Magnetic moments of Cr2SbO5 (I41/amd)

The starting structure is that of Fe2PO5 (I41/amd), with Fe replaced by Cr, and P replaced by Sb.

VASP relaxed the atoms and the lattice in PBE+U, with PBE PAW potentials (O, Cr_pv, Sb), a 520 eV cutoff, Gaussian smearing of 0.05 eV, U = 3.7 eV on Cr d and 4×4×4 k-points along the computed cell's own vectors. r2SCAN was run once at that geometry, with no U, from the same starting spins. Its potential for Cr has the 3p shell in the core. The spins are collinear and spin–orbit coupling is left out, so no moment has an orbital part. An atom's moment is the part within a sphere round it, so the atoms' moments needn't add up to the cell's. In a test, such moments on V to Ni lay typically 0.2 to 0.4 μB from measured ordered moments. In a test, a search of spin orders like the one below ended with antiparallel spins for three in four known antiferromagnets, and with parallel ones for seven in eight ferromagnets.

Computing times, on virtual CPUs of a shared server
Method | k-points | Work | Runs | Total CPU time
PBE+U (VASP) | 4×4×4 | 1 cell of 16 atoms, relaxed | 6 | 54 min
r2SCAN (VASP) | 4×4×4 | 1 cell of 16 atoms, fixed geometry | 1 | 17 min
A total includes any relaxation, mostly from another method's geometry, and further runs for band edges, spin states, other properties or references, whose cells and meshes can differ.

A machine-learned potential finds that the relaxed structure, once disturbed, distorts and gains about 43 meV per atom or more. In a metal, r2SCAN tends to overstate moments. The PBE+U formation energy is against the pure elements, each relaxed by the same method but with no U on Cr. It includes the fitted corrections of Wang et al. (2021) that the Materials Project uses: −0.687 eV for each O and −1.999 eV for each Cr. In a test on known compounds, such values lay typically 0.05 eV per atom from measured enthalpies, and over 0.18 in one case of ten. It doesn't show whether the crystal is stable against other compounds.

The crystal is tetragonal (I41/amd). Its 16-atom cell in fractional coordinates:
a, b, c = 5.895, 5.895, 7.615 Å; α, β, γ = 112.77°, 112.77°, 90°
O 0.25 0.75 0.5
O 0.5 0.5 0
O 0.0765 0.7901 0.153
O 0.2099 0.9235 0.847
O 0.6371 0.9235 0.847
O 0.6735 0.4599 0.347
O 0.0765 0.3629 0.153
O 0.1129 0.3265 0.653
O 0.5401 0.3265 0.653
O 0.6735 0.8871 0.347
Cr 0.375 0.625 0.75
Cr 0.375 0.625 0.25
Cr 0.875 0.625 0.25
Cr 0.375 0.125 0.75
Sb 0 0 0
Sb 0.75 0.25 0.5

Spin moments in μB, in the same order of atoms:
PBE+U: −0.16 −0.16 0.03 0.03 0.03 0.03 0.03 0.03 0.03 0.03 3.18 3.18 3.18 3.18 0.14 0.14
r2SCAN: −0.13 −0.13 0.05 0.05 0.05 0.05 0.05 0.05 0.05 0.05 3.13 3.13 3.13 3.13 0.15 0.15

Net spin moment of the 16-atom cell: PBE+U gives 13.65 μB, r2SCAN gives 13.66 μB
Formation energy: PBE+U gives −1.910 eV/atom
Volume: PBE+U gives 13.84 Å³ per atom

In PBE+U the state given has parallel spins, and no gap or one of under 0.1 eV. Its spins started with sizes of 4 μB on Cr. The crystal was first relaxed from a start with parallel spins, and two other patterns of signs were then tried at that geometry. The first state is the one given. The nearest other had antiparallel spins that cancel, and lay 48 meV per atom of Cr above it. An order that wasn't tried may lie lower. The relaxation kept the symmetry of the atoms and their starting spins. Any distortions of under 0.02 Å were then averaged out.